Relaxed structures: Ni

The outermost plane of Ni on both faces of a (0001) film of Ni was replaced by Co, Cu or Au. The film has 5 atoms in its cell. They relaxed, at the in-plane lattice that an earlier step gave it.

A (0001) film of Ni, about 10 Å thick, spin-polarized, relaxed in PBEsol (VASP):
5
Lattice="2.4471 0 0 -1.2235 2.1192 0 0 0 21.0283" pbc="T T F"
Ni 0 1.413 6.53
Ni 1.224 0.706 8.505
Ni 0 1.413 10.514
Ni 1.224 0.706 12.523
Ni 0 1.413 14.498

A (0001) film of Ni, about 10 Å thick, with Co for the outermost Ni, spin-polarized, relaxed in PBEsol (VASP):
5
Lattice="2.4471 0 0 -1.2235 2.1192 0 0 0 20.9783" pbc="T T F"
Co 0 1.413 6.516
Ni 1.224 0.706 8.467
Ni 0 1.413 10.489
Ni 1.224 0.706 12.511
Co 0 1.413 14.462

A (0001) film of Ni, about 10 Å thick, with Cu for the outermost Ni, spin-polarized, relaxed in PBEsol (VASP):
5
Lattice="2.4471 0 0 -1.2235 2.1192 0 0 0 20.9783" pbc="T T F"
Cu 0 1.413 6.436
Ni 1.224 0.706 8.489
Ni 0 1.413 10.489
Ni 1.224 0.706 12.49
Cu 0 1.413 14.542

A (0001) film of Ni, about 10 Å thick, with Au for the outermost Ni, spin-polarized, relaxed in PBEsol (VASP):
5
Lattice="2.4471 0 0 -1.2235 2.1192 0 0 0 20.9783" pbc="T T F"
Au 0 1.413 6.046
Ni 1.224 0.706 8.5
Ni 0 1.413 10.489
Ni 1.224 0.706 12.478
Au 0 1.413 14.932
